CoNi3W8 (Pm-3m)

CoNi3W8 was built from CoSi2 (Fm-3m) by replacing 75% of the Co by Ni in an ordered pattern, then replacing Si by W.

Method
PBE: plane-wave DFT (VASP), gave the structure
SevenNet-l3i5: machine-learned potential, relaxed for itself
r2SCAN: meta-GGA DFT (VASP), at the PBE geometry

Computing times, on virtual CPUs of a shared server
Method | k-points | One run
PBE (VASP) | 5×5×5 | 2.9 min on 2 CPUs
r2SCAN (VASP) | 5×5×5 | 5.3 min on 6 CPUs
SevenNet-l3i5 | n/a | under 1 s on 1 CPU
One run is the wall time to compute the 12-atom cell from scratch, at fixed geometry with those k-points, plus any analysis of its bands, orbitals and charges, which differs between methods.

A machine-learned potential finds that this structure, once disturbed, distorts and gains at least 299 meV per atom. The density of states is a broadened average over interpolated bands, and can be 20% or more from the value at the Fermi level itself. The spins were started parallel, and another order may lie lower.

Structure
The crystal is cubic (Pm-3m). Its primitive cell in extended XYZ format, in Å:
12
Lattice="5.7794 0 0 0 5.7794 0 0 0 5.7794" pbc="T T T"
W 4.327 4.342 4.327
W 1.452 1.437 4.327
W 4.327 1.437 1.452
W 1.452 4.342 1.452
W 1.452 1.437 1.452
W 4.327 4.342 1.452
W 1.452 4.342 4.327
W 4.327 1.437 4.327
Ni 0 0 0
Ni 2.89 2.89 0
Ni 0 2.89 2.89
Co 2.89 0 2.89

Properties
Property | Method and value
Formation energy (eV/atom) | PBE gives 0.775, SevenNet-l3i5 gives 0.660
Spin moment per atom (μB) | PBE gives 0.19, r2SCAN gives 0.24
Volume per atom (Å³) | PBE gives 16.09, SevenNet-l3i5 gives 16.00
Density of states within 0.4 eV of E_F (states/eV per atom) | PBE gives 1.19, r2SCAN gives 0.98

It has no band gap in PBE, and the states at the Fermi level are mainly W d and Ni d.

Stability
At 0 K, SevenNet-l3i5 finds it unstable against strain. In PBE it is unstable against its elements.